Relaxed structures: ScSb5Se6Te3

Sheets with different numbers of layers were taken from layered ScSb5Se6Te3, stacked as in the bulk. Each sheet stands free in vacuum, and its atoms and in-plane lattice relaxed.

ScSb5Se6Te3 (Cm), relaxed in rVV10 (our DFT code):
{"group": "Cm", "cell": {"a": 19.762, "b": 4.159, "c": 13.774, "beta": 128.51}, "sites": [["Sb", "2a", 0.1333, 0, 0.4668], ["Sb", "2a", 0.188, 0, 0.1963], ["Sb", "2a", 0.2966, 0.5, 0.801], ["Sb", "2a", 0.3631, 0.5, 0.5419], ["Sb", "2a", 0.4665, 0, 0.1355], ["Sc", "2a", 0.0171, 0.5, 0.8666], ["Se", "2a", 0.0344, 0, 0.752], ["Se", "2a", 0.1608, 0.5, 0.3324], ["Se", "2a", 0.1936, 0.5, 0.0619], ["Se", "2a", 0.3393, 0, 0.6801], ["Se", "2a", 0.3727, 0, 0.4082], ["Se", "2a", 0.4983, 0.5, 0.9894], ["Te", "2a", 0.1065, 0.5, 0.5986], ["Te", "2a", 0.2719, 0, 0.9328], ["Te", "2a", 0.4416, 0.5, 0.2656]]}

ScSb5Se6Te3 (Cm), relaxed in r2SCAN+D3(BJ) (our DFT code):
{"group": "Cm", "cell": {"a": 19.84, "b": 4.068, "c": 13.666, "beta": 129.43}, "sites": [["Sb", "2a", 0.1359, 0, 0.466], ["Sb", "2a", 0.186, 0, 0.1971], ["Sb", "2a", 0.2989, 0.5, 0.8003], ["Sb", "2a", 0.361, 0.5, 0.5424], ["Sb", "2a", 0.4684, 0, 0.1351], ["Sc", "2a", 0.0159, 0.5, 0.8672], ["Se", "2a", 0.0301, 0, 0.7492], ["Se", "2a", 0.1593, 0.5, 0.3317], ["Se", "2a", 0.1918, 0.5, 0.0659], ["Se", "2a", 0.3382, 0, 0.68], ["Se", "2a", 0.3688, 0, 0.4098], ["Se", "2a", 0.4982, 0.5, 0.9903], ["Te", "2a", 0.1105, 0.5, 0.5976], ["Te", "2a", 0.275, 0, 0.9312], ["Te", "2a", 0.4456, 0.5, 0.2652]]}

A sheet of ScSb5Se6Te3 (Cm), 1 layer, relaxed in HSE06+D3 (VASP):
15
Lattice="10.7639 0.0031 0 -0.7609 3.972 0 0 0 20.1231" pbc="T T F"
Se 4.625 0.886 6.574
Se 0.683 2.19 6.68
Se 7.74 3.542 6.751
Sb 2.265 0.434 8.043
Sb 5.451 3.103 8.01
Sc 9.183 1.759 8.206
Se 9.91 3.957 9.779
Se 7.049 1.35 9.878
Se 3.047 2.643 9.986
Sb 4.619 0.885 11.701
Sb 0.798 2.212 11.74
Sb 7.699 3.534 11.794
Te 2.329 0.446 13.468
Te 5.395 3.092 13.513
Te 9.236 1.769 13.559

A sheet of ScSb5Se6Te3 (Cm), 1 layer, relaxed in rVV10 (our DFT code):
15
Lattice="10.9878 -0.0002 0 -0.778 4.0611 0 0 0 20.1231" pbc="T T F"
Se 4.721 0.904 6.476
Se 0.652 2.23 6.61
Se 7.953 3.629 6.712
Sb 2.305 0.442 7.983
Sb 5.567 3.172 7.951
Sc 9.374 1.796 8.174
Se 10.108 4.041 9.778
Se 7.202 1.38 9.866
Se 3.119 2.703 9.965
Sb 4.715 0.903 11.745
Sb 0.809 2.26 11.778
Sb 7.854 3.61 11.844
Te 2.373 0.455 13.551
Te 9.43 1.806 13.643
Te 5.5 3.159 13.604

A sheet of ScSb5Se6Te3 (Cm), 1 layer, relaxed in r2SCAN+D3(BJ) (our DFT code):
15
Lattice="10.8017 0.0011 0 -0.7643 3.9898 0 0 0 20.1231" pbc="T T F"
Se 4.647 0.89 6.562
Se 0.676 2.198 6.672
Se 7.779 3.558 6.752
Sb 2.268 0.434 8.037
Sb 5.474 3.117 8.005
Sc 9.218 1.766 8.194
Se 9.942 3.973 9.775
Se 7.081 1.356 9.875
Se 3.056 2.653 9.975
Sb 4.633 0.888 11.704
Sb 0.795 2.22 11.745
Sb 7.725 3.548 11.8
Te 2.335 0.447 13.482
Te 5.41 3.105 13.526
Te 9.265 1.775 13.576

A sheet of ScSb5Se6Te3 (Cm), 2 layers, relaxed in HSE06+D3 (VASP):
30
Lattice="10.7678 0.0025 0 -0.7614 3.9746 0 0 0 29.934" pbc="T T F"
Se 4.636 0.888 6.491
Se 0.683 2.191 6.588
Se 7.741 3.543 6.662
Sb 5.455 3.105 7.922
Sb 2.258 0.433 7.955
Sc 9.189 1.76 8.113
Se 9.918 3.96 9.681
Se 7.062 1.353 9.796
Se 3.041 2.643 9.892
Sb 4.622 0.885 11.601
Sb 0.802 2.214 11.643
Sb 7.704 3.536 11.704
Te 2.333 0.447 13.367
Te 5.396 3.094 13.407
Te 9.243 1.771 13.469
Se 3.11 2.656 16.481
Se 9.928 3.962 16.585
Se 6.989 1.339 16.661
Sb 4.699 0.9 17.924
Sb 0.743 2.202 17.953
Sc 7.669 3.529 18.112
Se 9.156 1.754 19.682
Se 5.532 3.12 19.78
Se 2.291 0.439 19.885
Sb 0.042 0.008 21.639
Sb 3.101 2.654 21.601
Sb 6.946 1.331 21.695
Te 4.639 0.889 23.41
Te 0.811 2.216 23.367
Te 7.721 3.539 23.457

A sheet of ScSb5Se6Te3 (Cm), 2 layers, relaxed in rVV10 (our DFT code):
30
Lattice="11.0164 -0.0004 0 -0.7801 4.072 0 0 0 29.934" pbc="T T F"
Se 4.736 0.907 6.444
Se 0.65 2.235 6.57
Se 7.965 3.637 6.671
Sb 2.3 0.441 7.944
Sb 5.576 3.179 7.911
Sc 9.396 1.8 8.121
Se 10.133 4.052 9.725
Se 7.228 1.385 9.823
Se 3.12 2.708 9.914
Sb 4.724 0.905 11.7
Sb 0.811 2.266 11.721
Sb 7.872 3.619 11.788
Te 2.372 0.454 13.498
Te 5.519 3.168 13.545
Te 9.456 1.811 13.588
Se 3.183 2.72 16.335
Se 10.113 4.048 16.469
Se 7.204 1.38 16.575
Sb 4.813 0.922 17.832
Sb 0.757 2.256 17.856
Sc 7.847 3.614 18.041
Se 9.36 1.793 19.637
Se 5.671 3.197 19.723
Se 2.358 0.452 19.814
Sb 0.044 0.008 21.635
Sb 3.179 2.72 21.603
Sb 7.112 1.362 21.697
Te 0.83 2.27 23.402
Te 4.746 0.909 23.45
Te 7.909 3.626 23.49

A sheet of ScSb5Se6Te3 (Cm), 2 layers, relaxed in r2SCAN+D3(BJ) (our DFT code):
30
Lattice="10.8082 0.0005 0 -0.765 3.9933 0 0 0 29.934" pbc="T T F"
Se 4.656 0.892 6.503
Se 0.676 2.199 6.605
Se 7.78 3.56 6.686
Sb 5.476 3.119 7.941
Sb 2.262 0.433 7.974
Sc 9.224 1.767 8.123
Se 9.951 3.976 9.7
Se 7.094 1.359 9.813
Se 3.051 2.654 9.905
Sb 4.636 0.888 11.632
Sb 0.798 2.223 11.67
Sb 7.729 3.551 11.731
Te 2.335 0.447 13.407
Te 5.415 3.107 13.449
Te 9.273 1.776 13.508
Se 3.125 2.669 16.446
Se 7.028 1.346 16.636
Se 9.958 3.978 16.554
Sb 4.72 0.904 17.898
Sb 0.743 2.212 17.928
Sc 7.7 3.545 18.075
Se 9.188 1.76 19.655
Se 2.3 0.441 19.849
Se 5.56 3.135 19.751
Sb 0.039 0.007 21.621
Sb 3.113 2.666 21.581
Sb 6.973 1.336 21.676
Te 4.655 0.892 23.4
Te 0.813 2.226 23.357
Te 7.748 3.554 23.448
